Relaxed structures: InCoSb

In InCoSb, one Co atom in 8 was replaced by Ni or Ir. All runs used one cell of 24 atoms, in which the atoms and the lattice relaxed.

InCoSb (F-43m), relaxed in GAM (VASP):
{"group": "F-43m", "cell": {"a": 6.215}, "sites": [["Co", "4a", 0, 0, 0], ["In", "4d", 0.25, 0.25, 0.75], ["Sb", "4c", 0.25, 0.25, 0.25]]}

InCoSb (F-43m), relaxed in HSE06 (our DFT code):
{"group": "F-43m", "cell": {"a": 6.108}, "sites": [["Co", "4a", 0, 0, 0], ["In", "4d", 0.25, 0.25, 0.75], ["Sb", "4c", 0.25, 0.25, 0.25]]}

InCoSb (F-43m), relaxed in HSEsol (our DFT code):
{"group": "F-43m", "cell": {"a": 6.041}, "sites": [["Co", "4a", 0, 0, 0], ["In", "4d", 0.25, 0.25, 0.75], ["Sb", "4c", 0.25, 0.25, 0.25]]}

Ni substituting for Co in InCoSb (F-43m), 1 in 8, relaxed in r2SCAN (our DFT code):
{"group": "F-43m", "cell": {"a": 12.31}, "sites": [["Co", "4b", 0, 0, 0.5], ["Co", "24g", 0.0001, 0.25, 0.25], ["In", "16e", 0.1246, 0.1246, 0.6246], ["In", "16e", 0.1255, 0.1255, 0.1255], ["Ni", "4a", 0, 0, 0], ["Sb", "16e", 0.125, 0.125, 0.375], ["Sb", "16e", 0.1262, 0.1262, 0.8738]]}

Ni substituting for Co in InCoSb (F-43m), 1 in 8, relaxed in PBEsol (our DFT code):
{"group": "F-43m", "cell": {"a": 12.243}, "sites": [["Co", "4b", 0, 0, 0.5], ["Co", "24g", 0, 0.25, 0.75], ["In", "16e", 0.1245, 0.1245, 0.6245], ["In", "16e", 0.1254, 0.1254, 0.1254], ["Ni", "4a", 0, 0, 0], ["Sb", "16e", 0.125, 0.125, 0.375], ["Sb", "16e", 0.1264, 0.1264, 0.8736]]}

Ni substituting for Co in InCoSb (F-43m), 1 in 8, relaxed in GAM (VASP):
{"group": "F-43m", "cell": {"a": 12.451}, "sites": [["Co", "4b", 0, 0, 0.5], ["Co", "24g", 0.0001, 0.25, 0.75], ["In", "16e", 0.1246, 0.1246, 0.6246], ["In", "16e", 0.1256, 0.1256, 0.1256], ["Ni", "4a", 0, 0, 0], ["Sb", "16e", 0.125, 0.125, 0.375], ["Sb", "16e", 0.1267, 0.1267, 0.8733]]}

Ni substituting for Co in InCoSb (F-43m), 1 in 8, relaxed in HSE06 (our DFT code):
{"group": "F-43m", "cell": {"a": 12.24}, "sites": [["Co", "4b", 0, 0, 0.5], ["Co", "24g", 0.0002, 0.25, 0.25], ["In", "16e", 0.1245, 0.1245, 0.6245], ["In", "16e", 0.1256, 0.1256, 0.1256], ["Ni", "4a", 0, 0, 0], ["Sb", "16e", 0.1249, 0.1249, 0.3751], ["Sb", "16e", 0.1264, 0.1264, 0.8736]]}

Ni substituting for Co in InCoSb (F-43m), 1 in 8, relaxed in HSEsol (our DFT code):
{"group": "F-43m", "cell": {"a": 12.108}, "sites": [["Co", "4b", 0, 0, 0.5], ["Co", "24g", 0.0003, 0.25, 0.25], ["In", "16e", 0.1246, 0.1246, 0.6246], ["In", "16e", 0.1256, 0.1256, 0.1256], ["Ni", "4a", 0, 0, 0], ["Sb", "16e", 0.1249, 0.1249, 0.3751], ["Sb", "16e", 0.1263, 0.1263, 0.8737]]}

Ir substituting for Co in InCoSb (F-43m), 1 in 8, relaxed in r2SCAN (our DFT code):
{"group": "F-43m", "cell": {"a": 12.356}, "sites": [["Co", "4b", 0, 0, 0.5], ["Co", "24g", 0.0008, 0.25, 0.75], ["In", "16e", 0.1242, 0.1242, 0.6242], ["In", "16e", 0.1276, 0.1276, 0.1276], ["Ir", "4a", 0, 0, 0], ["Sb", "16e", 0.1249, 0.1249, 0.3751], ["Sb", "16e", 0.1282, 0.1282, 0.8718]]}

Ir substituting for Co in InCoSb (F-43m), 1 in 8, relaxed in PBEsol (our DFT code):
{"group": "F-43m", "cell": {"a": 12.292}, "sites": [["Co", "4b", 0, 0, 0.5], ["Co", "24g", 0.0007, 0.25, 0.75], ["In", "16e", 0.1242, 0.1242, 0.6242], ["In", "16e", 0.1278, 0.1278, 0.1278], ["Ir", "4a", 0, 0, 0], ["Sb", "16e", 0.1248, 0.1248, 0.3752], ["Sb", "16e", 0.1282, 0.1282, 0.8718]]}

Ir substituting for Co in InCoSb (F-43m), 1 in 8, relaxed in GAM (VASP):
{"group": "F-43m", "cell": {"a": 12.496}, "sites": [["Co", "4b", 0, 0, 0.5], ["Co", "24g", 0.0007, 0.25, 0.75], ["In", "16e", 0.1246, 0.1246, 0.6246], ["In", "16e", 0.1279, 0.1279, 0.1279], ["Ir", "4a", 0, 0, 0], ["Sb", "16e", 0.1248, 0.1248, 0.3752], ["Sb", "16e", 0.1279, 0.1279, 0.8721]]}

Ir substituting for Co in InCoSb (F-43m), 1 in 8, relaxed in HSE06 (our DFT code):
{"group": "F-43m", "cell": {"a": 12.283}, "sites": [["Co", "4b", 0, 0, 0.5], ["Co", "24g", 0.0009, 0.25, 0.75], ["In", "16e", 0.1242, 0.1242, 0.6242], ["In", "16e", 0.1279, 0.1279, 0.1279], ["Ir", "4a", 0, 0, 0], ["Sb", "16e", 0.125, 0.125, 0.375], ["Sb", "16e", 0.1284, 0.1284, 0.8716]]}

Ir substituting for Co in InCoSb (F-43m), 1 in 8, relaxed in HSEsol (our DFT code):
{"group": "F-43m", "cell": {"a": 12.156}, "sites": [["Co", "4b", 0, 0, 0.5], ["Co", "24g", 0.0009, 0.25, 0.75], ["In", "16e", 0.1242, 0.1242, 0.6242], ["In", "16e", 0.1282, 0.1282, 0.1282], ["Ir", "4a", 0, 0, 0], ["Sb", "16e", 0.1249, 0.1249, 0.3751], ["Sb", "16e", 0.1285, 0.1285, 0.8715]]}
